Ba2SnNbO6 (P4/mmm)

Ba2SnNbO6 was built from Pb2HfTiO6 (P4/mmm; itself made from PbTiO3 by substitution) by replacing Hf by Sn, then replacing Pb by Ba, then replacing Ti by Nb.

Method
PBE: plane-wave DFT (VASP), gave the structure
SevenNet-l3i5: machine-learned potential, relaxed for itself

Computing times, on virtual CPUs of a shared server
Method | k-points | One run
PBE (VASP) | 5×5×8 | 3.4 min on 1 CPU
SevenNet-l3i5 | n/a | under 1 s on 1 CPU
One run is the wall time to compute the 10-atom cell from scratch, at fixed geometry with those k-points, plus any analysis of its bands, orbitals and charges, which differs between methods.

A machine-learned potential finds that this structure, once disturbed, distorts and gains at least 25 meV per atom. The density of states is a broadened average over interpolated bands, and can be 20% or more from the value at the Fermi level itself. The orbitals' densities at the program's own Fermi level add up to more than the PBE density of states. Two such values in three are over 10% too low, and some by half.

Structure
data_Ba2SnNbO6
_symmetry_space_group_name_H-M 'P4/mmm'
_symmetry_Int_Tables_number 123
_cell_length_a 6.069
_cell_length_b 6.069
_cell_length_c 4.196
_cell_angle_alpha 90
_cell_angle_beta 90
_cell_angle_gamma 90
loop_
_atom_site_label
_atom_site_fract_x
_atom_site_fract_y
_atom_site_fract_z
O1 0.2691 0.2691 0.5
O2 0.5 0.5 0
O3 0 0 0
Nb1 0.5 0.5 0.5
Sn1 0 0 0.5
Ba1 0 0.5 0

Properties
Property | Method and value
Formation energy (eV/atom) | PBE gives −2.500, SevenNet-l3i5 gives −2.456
Volume per atom (Å³) | PBE gives 15.46, SevenNet-l3i5 gives 14.78
Bulk modulus (GPa) | SevenNet-l3i5 gives 114
Density of states at E_F (states/eV per atom) | PBE gives 0.07

It has no band gap in PBE, and the states at the Fermi level are mainly O p and Sn s.

Stability
At 0 K, SevenNet-l3i5 finds no imaginary vibration in a supercell of 80 atoms.